Crystal record: CaMgSc4In6 (C2/m)

CaMgSc4In6 was derived from MgSc2In3 (Cmmm) by replacing 50% of the Mg by Ca in an ordered pattern.

Method
The DFT code relaxed the cell in r2SCAN, with the DFT code's soft PAW datasets, plane waves to 500 eV, Gaussian smearing of 0.1 eV. A copy was also relaxed with the hybrid HSE06, PBEsol and the machine-learned potential PET-OMAD-S.

Computing times, on virtual CPUs of a shared AMD EPYC server
Method | k-points | One run
r2SCAN | 5×5×5 | 84 s on 1 CPU
PBEsol | 5×5×5 | 57 s on 1 CPU
r2SCAN+D3(BJ)-ATM | 5×5×5 | 59 s on 1 CPU
HSE06 | 5×5×5 | 1.7 min on 8 CPUs
HISS | 5×5×5 | 68 s on 8 CPUs
PET-OMAD-S | n/a | under 1 s on 1 CPU
One run is the wall time to compute the 12-atom cell from scratch, at fixed geometry with those k-points, plus any analysis of its bands, orbitals and charges, which differs between methods.

HSE06 tends to make a metal's bands too wide and its moments too large, so a GGA is often nearer to measurement. The density of states is a broadened average over interpolated bands, and can be 20% or more from the value at the Fermi level itself.

Structure
data_CaMgSc4In6
_symmetry_space_group_name_H-M 'C2/m'
_symmetry_Int_Tables_number 12
_cell_length_a 8.668
_cell_length_b 9.161
_cell_length_c 7.358
_cell_angle_alpha 90
_cell_angle_beta 107.09
_cell_angle_gamma 90
loop_
_atom_site_label
_atom_site_fract_x
_atom_site_fract_y
_atom_site_fract_z
Ca1 0 0 0
Mg1 0 0.5 0
Sc1 0.0805 0.257 0.3219
In1 0.25 0.25 0
In2 0.1627 0 0.6525
In3 0.3368 0 0.3482

Properties
Property | r2SCAN | HSE06 | PBEsol | PET-OMAD-S
Formation energy (eV/atom) | −0.427 | −0.384 | −0.386 | −0.390
Volume per atom (Å³) | 23.27 | 23.40 | 22.59 | 22.62
Bulk modulus (GPa) | n/a | n/a | 61 | 57
Density of states within 0.4 eV of E_F (states/eV per atom) | 0.64 | 0.52 | 0.70 | n/a
Shear modulus (GPa) | n/a | n/a | 31 | 32
Debye temperature from elasticity (K) | n/a | n/a | 274 | 278

It has no band gap in r2SCAN. It has none in HSE06 or HISS either.

Stability
At 0 K, r2SCAN finds a vibration that is very soft or unstable, though HSE06 finds no imaginary vibration at the zone centre. Its r2SCAN energy of mixing from MgSc2In3 and CaSc2In3 in the Cmmm structure is +16 meV/atom.